Relaxed structures: TaMoRuCo5

In TaMoRuCo5, a fraction x of the Co atoms was replaced by Rh. Every composition used one cell of 8 atoms with 5 of these sites, and the atoms and the lattice relaxed.

TaMoRuCo5 (Amm2), relaxed in PBEsol (our DFT code):
{"group": "Amm2", "cell": {"a": 4.113, "b": 5.151, "c": 8.925}, "sites": [["Co", "2a", 0, 0, 0.8426], ["Co", "4d", 0, 0.2419, 0.0763], ["Co", "4e", 0.5, 0.2419, 0.9181], ["Mo", "2a", 0, 0, 0.3394], ["Ru", "2b", 0.5, 0, 0.1621], ["Ta", "2b", 0.5, 0, 0.6672]]}

TaMoRuCo5 (Amm2), relaxed in SOGGA (VASP):
{"group": "Amm2", "cell": {"a": 4.102, "b": 5.138, "c": 8.894}, "sites": [["Co", "2a", 0, 0, 0.8427], ["Co", "4d", 0, 0.2415, 0.0764], ["Co", "4e", 0.5, 0.2418, 0.9181], ["Mo", "2a", 0, 0, 0.3393], ["Ru", "2b", 0.5, 0, 0.1618], ["Ta", "2b", 0.5, 0, 0.6671]]}

TaMoRuCo5 (Amm2), relaxed in HSE06 (our DFT code):
{"group": "Amm2", "cell": {"a": 4.097, "b": 5.142, "c": 8.944}, "sites": [["Co", "2a", 0, 0, 0.8436], ["Co", "4d", 0, 0.2398, 0.0743], ["Co", "4e", 0.5, 0.2421, 0.9178], ["Mo", "2a", 0, 0, 0.3411], ["Ru", "2b", 0.5, 0, 0.1649], ["Ta", "2b", 0.5, 0, 0.6661]]}

TaMoRuCo4Rh (Amm2), relaxed in PBEsol (our DFT code):
{"group": "Amm2", "cell": {"a": 4.162, "b": 5.237, "c": 8.996}, "sites": [["Co", "4d", 0, 0.2422, 0.0781], ["Co", "4e", 0.5, 0.2487, 0.9195], ["Mo", "2a", 0, 0, 0.3398], ["Rh", "2a", 0, 0, 0.8404], ["Ru", "2b", 0.5, 0, 0.163], ["Ta", "2b", 0.5, 0, 0.6617]]}

TaMoRuCo4Rh (Amm2), relaxed in SOGGA (VASP):
{"group": "Amm2", "cell": {"a": 4.152, "b": 5.223, "c": 8.964}, "sites": [["Co", "4d", 0, 0.2418, 0.0784], ["Co", "4e", 0.5, 0.2483, 0.9193], ["Mo", "2a", 0, 0, 0.3396], ["Rh", "2a", 0, 0, 0.8407], ["Ru", "2b", 0.5, 0, 0.1627], ["Ta", "2b", 0.5, 0, 0.6617]]}

TaMoRuCo4Rh (Amm2), relaxed in HSE06 (our DFT code):
{"group": "Amm2", "cell": {"a": 4.151, "b": 5.22, "c": 9.015}, "sites": [["Co", "4d", 0, 0.2403, 0.0759], ["Co", "4e", 0.5, 0.249, 0.9204], ["Mo", "2a", 0, 0, 0.3413], ["Rh", "2a", 0, 0, 0.8393], ["Ru", "2b", 0.5, 0, 0.166], ["Ta", "2b", 0.5, 0, 0.6608]]}

TaMoRuCo2Rh3 (Pm), relaxed in PBEsol (our DFT code):
{"group": "Pm", "cell": {"a": 5.327, "b": 4.26, "c": 5.349, "beta": 119.48}, "sites": [["Co", "1a", 0.3248, 0, 0.162], ["Co", "1a", 0.8398, 0, 0.6764], ["Mo", "1a", 0.3316, 0, 0.6617], ["Rh", "1a", 0.8353, 0, 0.1638], ["Rh", "1b", 0.1646, 0.5, 0.8372], ["Rh", "1b", 0.6711, 0.5, 0.831], ["Ru", "1b", 0.1687, 0.5, 0.3288], ["Ta", "1b", 0.6641, 0.5, 0.3391]]}

TaMoRuCo2Rh3 (Pm), relaxed in SOGGA (VASP):
{"group": "Pm", "cell": {"a": 5.311, "b": 4.25, "c": 5.334, "beta": 119.48}, "sites": [["Co", "1a", 0.3246, 0, 0.1615], ["Co", "1a", 0.8399, 0, 0.6765], ["Mo", "1a", 0.3316, 0, 0.6621], ["Rh", "1a", 0.8355, 0, 0.1634], ["Rh", "1b", 0.1644, 0.5, 0.8374], ["Rh", "1b", 0.6713, 0.5, 0.8313], ["Ru", "1b", 0.1684, 0.5, 0.3286], ["Ta", "1b", 0.6643, 0.5, 0.339]]}

TaMoRuCo2Rh3 (Pm), relaxed in HSE06 (our DFT code):
{"group": "Pm", "cell": {"a": 5.333, "b": 4.241, "c": 5.363, "beta": 119.26}, "sites": [["Co", "1a", 0.3154, 0, 0.1569], ["Co", "1a", 0.8461, 0, 0.6873], ["Mo", "1a", 0.3316, 0, 0.6591], ["Rh", "1a", 0.8331, 0, 0.1641], ["Rh", "1b", 0.1664, 0.5, 0.8349], ["Rh", "1b", 0.67, 0.5, 0.8276], ["Ru", "1b", 0.1726, 0.5, 0.3314], ["Ta", "1b", 0.6647, 0.5, 0.3386]]}

TaMoRuCoRh4 (Amm2), relaxed in PBEsol (our DFT code):
{"group": "Amm2", "cell": {"a": 4.311, "b": 5.387, "c": 9.378}, "sites": [["Co", "2a", 0, 0, 0.8376], ["Mo", "2a", 0, 0, 0.3315], ["Rh", "4d", 0, 0.2459, 0.0818], ["Rh", "4e", 0.5, 0.2453, 0.9151], ["Ru", "2b", 0.5, 0, 0.166], ["Ta", "2b", 0.5, 0, 0.6711]]}

TaMoRuCoRh4 (Amm2), relaxed in SOGGA (VASP):
{"group": "Amm2", "cell": {"a": 4.3, "b": 5.371, "c": 9.35}, "sites": [["Co", "2a", 0, 0, 0.8376], ["Mo", "2a", 0, 0, 0.3316], ["Rh", "4d", 0, 0.2457, 0.0816], ["Rh", "4e", 0.5, 0.2452, 0.9153], ["Ru", "2b", 0.5, 0, 0.1659], ["Ta", "2b", 0.5, 0, 0.6709]]}

TaMoRuCoRh4 (Amm2), relaxed in HSE06 (our DFT code):
{"group": "Amm2", "cell": {"a": 4.294, "b": 5.391, "c": 9.406}, "sites": [["Co", "2a", 0, 0, 0.8417], ["Mo", "2a", 0, 0, 0.3295], ["Rh", "4d", 0, 0.245, 0.0819], ["Rh", "4e", 0.5, 0.2459, 0.9138], ["Ru", "2b", 0.5, 0, 0.1663], ["Ta", "2b", 0.5, 0, 0.671]]}

TaMoRuRh5 (Amm2), relaxed in PBEsol (our DFT code):
{"group": "Amm2", "cell": {"a": 4.354, "b": 5.437, "c": 9.459}, "sites": [["Mo", "2a", 0, 0, 0.3315], ["Rh", "2a", 0, 0, 0.8362], ["Rh", "4d", 0, 0.2455, 0.0819], ["Rh", "4e", 0.5, 0.2498, 0.917], ["Ru", "2b", 0.5, 0, 0.167], ["Ta", "2b", 0.5, 0, 0.6676]]}

TaMoRuRh5 (Amm2), relaxed in SOGGA (VASP):
{"group": "Amm2", "cell": {"a": 4.343, "b": 5.421, "c": 9.43}, "sites": [["Mo", "2a", 0, 0, 0.3316], ["Rh", "2a", 0, 0, 0.8362], ["Rh", "4d", 0, 0.2454, 0.0818], ["Rh", "4e", 0.5, 0.2496, 0.9171], ["Ru", "2b", 0.5, 0, 0.1669], ["Ta", "2b", 0.5, 0, 0.6676]]}

TaMoRuRh5 (Amm2), relaxed in HSE06 (our DFT code):
{"group": "Amm2", "cell": {"a": 4.343, "b": 5.437, "c": 9.469}, "sites": [["Mo", "2a", 0, 0, 0.3309], ["Rh", "2a", 0, 0, 0.8366], ["Rh", "4d", 0, 0.245, 0.0819], ["Rh", "4e", 0.5, 0.2499, 0.4169], ["Ru", "2b", 0.5, 0, 0.1671], ["Ta", "2b", 0.5, 0, 0.6678]]}
